Relaxed structures: WCo2

In WCo2, a fraction x of the Co atoms was replaced by Ir. Every composition used one cell of 6 atoms with 4 of these sites, and the atoms and the lattice relaxed.

WCoIr (Imma), spin-polarized, unstable to distortion according to a learned potential, relaxed in r2SCAN (our DFT code) (doubtful):
{"group": "Imma", "cell": {"a": 4.685, "b": 5.156, "c": 6.819}, "sites": [["Co", "4c", 0.25, 0.25, 0.25], ["Ir", "4b", 0, 0, 0.5], ["W", "4e", 0, 0.25, 0.8745]]}

WIr2 (Fd-3m), unstable to distortion according to a learned potential, relaxed in PBEsol (VASP):
{"group": "Fd-3m", "origin": 2, "cell": {"a": 7.151}, "sites": [["Ir", "16c", 0, 0, 0], ["W", "8b", 0.125, 0.125, 0.625]]}

WIr2 (Fd-3m), unstable to distortion according to a learned potential, relaxed in r2SCAN (our DFT code):
{"group": "Fd-3m", "origin": 2, "cell": {"a": 7.168}, "sites": [["Ir", "16c", 0, 0, 0], ["W", "8b", 0.125, 0.125, 0.625]]}
